Sc2ZrAlN (P4/mmm)

This crystal was modelled from Sc2TiAlN (P4/mmm) by replacing Ti by Zr.

The geometry is from r2SCAN (our DFT code, 500 eV cutoff) under symmetry constraints. Values from PBEsol (our DFT code) follow a separate relaxation.

Computing times, on virtual CPUs of a shared AMD EPYC server
Method | k-points | One run
r2SCAN (our DFT code) | 9×9×9 | 35 s on 1 CPU
PBEsol (our DFT code) | 9×9×9 | 19 s on 1 CPU
v2-sregTM (VASP) | 9×9×9 | not given
MS2 (VASP) | 9×9×9 | not given
HSE06 (our DFT code) | 7×7×7 | 46 s on 2 CPUs
One run is the wall time to compute the 5-atom cell from scratch, at fixed geometry with those k-points, plus any analysis of its bands, orbitals and charges, which differs between methods.

The plasma energy is the unscreened one, from the bands' slopes on the Fermi surface, which was sampled on a fine grid of its own, and not on the k-mesh. It is not the plasmon's energy, which is shifted by transitions between bands. Among metals that have been measured, Drude fits to optical data mostly come within 10% of such values for simple and noble metals. They are up to about 40% lower for transition metals and their compounds, and lower still for strongly correlated ones. The mean over directions is a root mean square. The resistivity is only the part that phonons cause in a perfect, ordered crystal, by the Boltzmann equation with harmonic phonons and no thermal expansion. In tests, half of 74 compounds measured 1.1 to 2 times r2SCAN's value, or 1.2 to 2.1 times PBEsol's, in part from their defects. A quarter measured more, carbides often several times as much, and a few about a third less than was computed. The mean over directions is the inverse of the mean conductivity, and is near a polycrystal's value.

The crystal is tetragonal, P4/mmm (No. 123), with a = 4.382 Å, c = 4.474 Å. Its sites are N 1b (0, 0, 1/2); Al 1c (1/2, 1/2, 0); Sc 2e (0, 1/2, 1/2); Zr 1a (0, 0, 0).

Formation energy (eV/atom): r2SCAN gives −1.146, PBEsol gives −1.112
Volume per atom (Å³): r2SCAN gives 17.18, PBEsol gives 16.79
Resistivity from phonons at 300 K (mean over directions), in μΩ cm: r2SCAN gives 25.8, PBEsol gives 22.5
Drude plasma energy (mean over directions), in eV: r2SCAN gives 3.77, PBEsol gives 3.76

It has no band gap in r2SCAN, and the states at the Fermi level are mainly Sc d and Zr d. It has none in HSE06 either.

At 0 K, r2SCAN finds no imaginary vibration in a supercell of 135 atoms.